Crystal record: InGa3Sb2As2 (Amm2)

InGa3Sb2As2 was built from InGa3P2As2 (Amm2; itself made from GaAs by substitution) by replacing P by Sb.

VASP relaxed the cell in LDA, with PBE PAW potentials (Ga_d, As, In_d, Sb), a 520 eV cutoff, Gaussian smearing of 0.1 eV. A copy was also relaxed with the machine-learned potential PET-OMat-S.

Computing times, on virtual CPUs of a shared server
Method | k-points | One run
LDA (VASP) | 7×4×4 | 3.2 min on 1 CPU
r2SCAN (VASP) | 7×4×4 | 3.4 min on 2 CPUs
PET-OMat-S | n/a | under 1 s on 1 CPU
One run is the wall time to compute the 8-atom cell from scratch, at fixed geometry with those k-points, plus any analysis of its bands, orbitals and charges, which differs between methods.

Property | Method and value
Formation energy (eV/atom) | LDA gives −0.155, PET-OMat-S gives −0.181
Volume per atom (Å³) | LDA gives 26.28, PET-OMat-S gives 28.40
Bulk modulus (GPa) | PET-OMat-S gives 48

It has no band gap in LDA.

At 0 K, PET-OMat-S finds no imaginary vibration in a supercell of 16 atoms.

data_InGa3Sb2As2
_symmetry_space_group_name_H-M 'Amm2'
_symmetry_Int_Tables_number 38
_cell_length_a 4.189
_cell_length_b 8.426
_cell_length_c 11.914
_cell_angle_alpha 90
_cell_angle_beta 90
_cell_angle_gamma 90
loop_
_atom_site_label
_atom_site_fract_x
_atom_site_fract_y
_atom_site_fract_z
Sb1 0.5 0 0.3654
Sb2 0.5 0 0.8745
Ga1 0 0 0.0083
Ga2 0.5 0.2502 0.2416
As1 0 0.24 0.1291
In1 0 0 0.5105

In has 2 As at 2.61 and 2 Sb at 2.72 Å; Ga has 2 As at 2.48 to 2.49 and 2 Sb at 2.57 to 2.63 Å.